Relaxed structures: Cs4PdNiSb4

Films of Cs4PdNiSb4 with (010) faces were cut to different thicknesses. Each has the bulk's composition, and bare surfaces. Indices refer to the conventional cell of the ordered crystal (C2/m). The in-plane lattice was held at the bulk's, and all atoms relaxed.

The (010) surface of Cs4PdNiSb4 (C2/m), 7.6 Å film, relaxed in PBEsol (VASP):
20
Lattice="6.6065 0.0001 0 -0.317 14.8099 0 0 0 19.5784" pbc="T T F"
Sb 1.634 6.245 7.067
Sb 4.656 8.565 7.067
Cs 4.903 4.687 7.182
Cs 1.386 10.123 7.182
Cs 1.569 2.085 8.235
Cs 4.721 12.725 8.235
Pd -0.159 7.405 8.642
Ni 3.145 7.405 8.695
Sb 4.849 1.588 9.732
Sb 1.44 13.221 9.732
Sb 1.599 5.817 9.846
Sb 4.691 8.993 9.846
Pd 0 0 10.936
Ni 3.303 0 10.883
Cs 4.879 5.32 11.343
Cs 1.41 9.49 11.343
Cs 1.545 2.718 12.396
Cs 4.745 12.092 12.396
Sb 4.814 1.16 12.511
Sb 1.475 13.65 12.511

The (010) surface of Cs4PdNiSb4 (C2/m), 11.3 Å film, relaxed in PBEsol (VASP) (doubtful: the cell's symmetry or starting geometry may have kept it from a lower structure):
30
Lattice="6.6065 0.0001 0 -0.317 14.8099 0 0 0 23.3554" pbc="T T F"
Sb 1.619 6.26 6.572
Sb 4.67 8.55 6.572
Cs 4.878 4.658 7.282
Cs 1.411 10.152 7.282
Cs 1.567 1.943 8.2
Pd -0.159 7.405 8.201
Ni 3.145 7.405 8.21
Cs 4.722 12.867 8.2
Sb 1.617 5.79 9.356
Sb 4.673 9.02 9.356
Sb 4.837 1.393 10.26
Sb 1.453 13.417 10.26
Pd 0 0 11.678
Ni 3.303 0 11.678
Cs 1.571 3.02 11.678
Cs 4.864 5.896 11.678
Cs 1.425 8.914 11.678
Cs 4.718 11.79 11.678
Sb 4.837 1.393 13.095
Sb 1.453 13.417 13.095
Sb 1.617 5.79 14
Sb 4.673 9.02 14
Ni 3.145 7.405 15.146
Cs 1.567 1.943 15.155
Pd -0.159 7.405 15.154
Cs 4.722 12.867 15.155
Cs 4.878 4.658 16.073
Cs 1.411 10.152 16.073
Sb 1.619 6.26 16.783
Sb 4.67 8.55 16.783

The (010) surface of Cs4PdNiSb4 (C2/m), 15.1 Å film, relaxed in PBEsol (VASP):
40
Lattice="6.6065 0.0001 0 -0.317 14.8099 0 0 0 27.1324" pbc="T T F"
Sb 1.635 6.267 6.652
Sb 4.655 8.543 6.652
Cs 4.894 4.644 7.173
Cs 1.396 10.165 7.173
Cs 1.58 1.959 8.261
Pd -0.159 7.405 8.262
Ni 3.145 7.405 8.307
Cs 4.709 12.851 8.261
Sb 1.609 5.754 9.415
Sb 4.681 9.056 9.415
Sb 4.867 1.595 10
Sb 1.422 13.215 10
Ni 3.303 0 11.103
Pd 0 0 11.242
Cs 4.868 5.82 11.346
Cs 1.422 8.99 11.346
Cs 1.551 2.984 12.016
Cs 4.738 11.826 12.016
Sb 4.778 1.158 12.787
Sb 1.512 13.652 12.787
Sb 1.67 6.247 14.345
Sb 4.619 8.563 14.345
Cs 4.897 4.421 15.116
Cs 1.393 10.389 15.116
Cs 1.58 1.585 15.787
Cs 4.709 13.225 15.787
Pd -0.159 7.405 15.891
Ni 3.145 7.405 16.03
Sb 1.581 5.81 17.132
Sb 4.709 9 17.132
Sb 4.839 1.651 17.717
Sb 1.45 13.159 17.717
Ni 3.303 0 18.825
Pd 0 0 18.87
Cs 4.868 5.446 18.871
Cs 1.422 9.364 18.871
Cs 1.554 2.761 19.96
Cs 4.735 12.049 19.96
Sb 4.813 1.138 20.48
Sb 1.476 13.672 20.48
